Relaxed structures: PdSe2

Biaxial strain was applied to PdSe2 in the (010) plane. Positive strain is tensile. The atoms and the rest of the lattice relaxed, so that the only stress is the imposed one.

PdSe2 (P21/c), relaxed in rVV10 (our DFT code):
{"group": "P2_1/c", "cell": {"a": 4.256, "b": 5.906, "c": 6.042, "beta": 115.84}, "sites": [["Pd", "2a", 0, 0, 0], ["Se", "4e", 0.1957, 0.1119, 0.6786]]}

PdSe2 (P21/c), relaxed in optB88-vdW (VASP):
{"group": "P2_1/c", "cell": {"a": 4.21, "b": 5.808, "c": 5.961, "beta": 112.62}, "sites": [["Pd", "2a", 0, 0, 0], ["Se", "4e", 0.1975, 0.1105, 0.6721]]}

PdSe2 (P21/c), relaxed in optPBE-vdW (VASP):
{"group": "P2_1/c", "cell": {"a": 4.329, "b": 5.81, "c": 5.975, "beta": 110.82}, "sites": [["Pd", "2a", 0, 0, 0], ["Se", "4e", 0.1897, 0.1098, 0.6673]]}

PdSe2 (P21/c), -1% biaxial strain in the (010) plane, relaxed in rVV10 (our DFT code):
{"group": "P2_1/c", "cell": {"a": 4.212, "b": 5.934, "c": 5.982, "beta": 115.81}, "sites": [["Pd", "2a", 0, 0, 0], ["Se", "4e", 0.1994, 0.1124, 0.6782]]}

PdSe2 (P21/c), -1% biaxial strain in the (010) plane, relaxed in optB88-vdW (VASP):
{"group": "P2_1/c", "cell": {"a": 4.172, "b": 5.83, "c": 5.901, "beta": 112.71}, "sites": [["Pd", "2a", 0, 0, 0], ["Se", "4e", 0.2014, 0.1109, 0.672]]}

PdSe2 (P21/c), -1% biaxial strain in the (010) plane, relaxed in optPBE-vdW (VASP):
{"group": "P2_1/c", "cell": {"a": 4.287, "b": 5.828, "c": 5.916, "beta": 110.83}, "sites": [["Pd", "2a", 0, 0, 0], ["Se", "4e", 0.1935, 0.1101, 0.667]]}

PdSe2 (P21/c), -1% biaxial strain in the (010) plane, relaxed in r2SCAN+rVV10 (VASP):
{"group": "P2_1/c", "cell": {"a": 4.14, "b": 5.745, "c": 5.825, "beta": 110.35}, "sites": [["Pd", "2a", 0, 0, 0], ["Se", "4e", 0.1945, 0.1102, 0.6648]]}

PdSe2 (P21/c), -2% biaxial strain in the (010) plane, relaxed in rVV10 (our DFT code):
{"group": "P2_1/c", "cell": {"a": 4.169, "b": 5.965, "c": 5.921, "beta": 115.81}, "sites": [["Pd", "2a", 0, 0, 0], ["Se", "4e", 0.2034, 0.113, 0.6779]]}

PdSe2 (P21/c), -2% biaxial strain in the (010) plane, relaxed in optB88-vdW (VASP):
{"group": "P2_1/c", "cell": {"a": 4.13, "b": 5.855, "c": 5.842, "beta": 112.71}, "sites": [["Pd", "2a", 0, 0, 0], ["Se", "4e", 0.2053, 0.1113, 0.6715]]}

PdSe2 (P21/c), -2% biaxial strain in the (010) plane, relaxed in optPBE-vdW (VASP):
{"group": "P2_1/c", "cell": {"a": 4.244, "b": 5.849, "c": 5.856, "beta": 110.83}, "sites": [["Pd", "2a", 0, 0, 0], ["Se", "4e", 0.1973, 0.1105, 0.6665]]}

PdSe2 (P21/c), -2% biaxial strain in the (010) plane, relaxed in r2SCAN+rVV10 (VASP):
{"group": "P2_1/c", "cell": {"a": 4.098, "b": 5.767, "c": 5.766, "beta": 110.35}, "sites": [["Pd", "2a", 0, 0, 0], ["Se", "4e", 0.198, 0.1106, 0.6643]]}

PdSe2 (P21/c), -3% biaxial strain in the (010) plane, relaxed in rVV10 (our DFT code):
{"group": "P2_1/c", "cell": {"a": 4.127, "b": 6.002, "c": 5.861, "beta": 115.81}, "sites": [["Pd", "2a", 0, 0, 0], ["Se", "4e", 0.2072, 0.1136, 0.6774]]}

PdSe2 (P21/c), -3% biaxial strain in the (010) plane, relaxed in optB88-vdW (VASP):
{"group": "P2_1/c", "cell": {"a": 4.088, "b": 5.884, "c": 5.782, "beta": 112.71}, "sites": [["Pd", "2a", 0, 0, 0], ["Se", "4e", 0.2094, 0.1118, 0.6709]]}

PdSe2 (P21/c), -3% biaxial strain in the (010) plane, relaxed in optPBE-vdW (VASP):
{"group": "P2_1/c", "cell": {"a": 4.2, "b": 5.871, "c": 5.796, "beta": 110.83}, "sites": [["Pd", "2a", 0, 0, 0], ["Se", "4e", 0.2012, 0.1109, 0.6659]]}

PdSe2 (P21/c), -3% biaxial strain in the (010) plane, relaxed in r2SCAN+rVV10 (VASP):
{"group": "P2_1/c", "cell": {"a": 4.056, "b": 5.79, "c": 5.708, "beta": 110.35}, "sites": [["Pd", "2a", 0, 0, 0], ["Se", "4e", 0.2018, 0.1111, 0.6636]]}

PdSe2 (P21/c), -3% biaxial strain in the (010) plane, other dimensions held, relaxed in rVV10 (our DFT code):
{"group": "P2_1/c", "cell": {"a": 4.127, "b": 5.906, "c": 5.861, "beta": 115.81}, "sites": [["Pd", "2a", 0, 0, 0], ["Se", "4e", 0.2116, 0.1115, 0.6789]]}

PdSe2 (P21/c), -3% biaxial strain in the (010) plane, other dimensions held, relaxed in optB88-vdW (VASP):
{"group": "P2_1/c", "cell": {"a": 4.088, "b": 5.807, "c": 5.782, "beta": 112.71}, "sites": [["Pd", "2a", 0, 0, 0], ["Se", "4e", 0.2134, 0.1097, 0.672]]}

PdSe2 (P21/c), -3% biaxial strain in the (010) plane, other dimensions held, relaxed in optPBE-vdW (VASP):
{"group": "P2_1/c", "cell": {"a": 4.2, "b": 5.81, "c": 5.796, "beta": 110.83}, "sites": [["Pd", "2a", 0, 0, 0], ["Se", "4e", 0.2043, 0.1091, 0.6667]]}

PdSe2 (P21/c), -3% biaxial strain in the (010) plane, other dimensions held, relaxed in r2SCAN+rVV10 (VASP):
{"group": "P2_1/c", "cell": {"a": 4.056, "b": 5.726, "c": 5.708, "beta": 110.35}, "sites": [["Pd", "2a", 0, 0, 0], ["Se", "4e", 0.2052, 0.1092, 0.6645]]}
